Relaxed structures: Zn2PBr

A uniaxial stress strained Zn2PBr along [001]. Positive strain is tensile. Indices refer to the conventional cell of the ordered crystal (I-42d). The atoms and the rest of the lattice relaxed, so that the only stress is the imposed one.

Zn2PBr (I-42d), relaxed in r2SCAN+D3(BJ)-ATM:
{"group": "I-42d", "cell": {"a": 5.675, "c": 11.469}, "sites": [["Br", "4b", 0, 0, 0.5], ["P", "4a", 0, 0, 0], ["Zn", "8d", 0.1828, 0.75, 0.125]]}

Zn2PBr (I-42d), -0.5% uniaxial strain along [001], relaxed in r2SCAN:
{"group": "I-42d", "cell": {"a": 5.719, "c": 11.451}, "sites": [["Br", "4b", 0, 0, 0.5], ["P", "4a", 0, 0, 0], ["Zn", "8d", 0.1813, 0.75, 0.125]]}

Zn2PBr (I-42d), -0.5% uniaxial strain along [001], relaxed in PBEsol:
{"group": "I-42d", "cell": {"a": 5.666, "c": 11.396}, "sites": [["Br", "4b", 0, 0, 0.5], ["P", "4a", 0, 0, 0], ["Zn", "8d", 0.1856, 0.75, 0.125]]}

Zn2PBr (I-42d), -1% uniaxial strain along [001], relaxed in r2SCAN:
{"group": "I-42d", "cell": {"a": 5.73, "c": 11.394}, "sites": [["Br", "4b", 0, 0, 0.5], ["P", "4a", 0, 0, 0], ["Zn", "8d", 0.1816, 0.75, 0.125]]}

Zn2PBr (I-42d), -1% uniaxial strain along [001], relaxed in PBEsol:
{"group": "I-42d", "cell": {"a": 5.677, "c": 11.339}, "sites": [["Br", "4b", 0, 0, 0.5], ["P", "4a", 0, 0, 0], ["Zn", "8d", 0.1859, 0.75, 0.125]]}

Zn2PBr (I-42d), -1.5% uniaxial strain along [001], relaxed in r2SCAN:
{"group": "I-42d", "cell": {"a": 5.742, "c": 11.336}, "sites": [["Br", "4b", 0, 0, 0.5], ["P", "4a", 0, 0, 0], ["Zn", "8d", 0.1818, 0.75, 0.125]]}

Zn2PBr (I-42d), -1.5% uniaxial strain along [001], relaxed in PBEsol:
{"group": "I-42d", "cell": {"a": 5.688, "c": 11.281}, "sites": [["Br", "4b", 0, 0, 0.5], ["P", "4a", 0, 0, 0], ["Zn", "8d", 0.1861, 0.75, 0.125]]}

Zn2PBr (I-42d), -1.5% uniaxial strain along [001], relaxed in r2SCAN+D3(BJ)-ATM:
{"group": "I-42d", "cell": {"a": 5.709, "c": 11.297}, "sites": [["Br", "4b", 0, 0, 0.5], ["P", "4a", 0, 0, 0], ["Zn", "8d", 0.1836, 0.75, 0.125]]}

Zn2PBr (I-42d), -1.5% uniaxial strain along [001], other dimensions held, relaxed in r2SCAN:
{"group": "I-42d", "cell": {"a": 5.708, "c": 11.336}, "sites": [["Br", "4b", 0, 0, 0.5], ["P", "4a", 0, 0, 0], ["Zn", "8d", 0.1831, 0.75, 0.125]]}

Zn2PBr (I-42d), -1.5% uniaxial strain along [001], other dimensions held, relaxed in PBEsol:
{"group": "I-42d", "cell": {"a": 5.654, "c": 11.281}, "sites": [["Br", "4b", 0, 0, 0.5], ["P", "4a", 0, 0, 0], ["Zn", "8d", 0.1873, 0.75, 0.125]]}
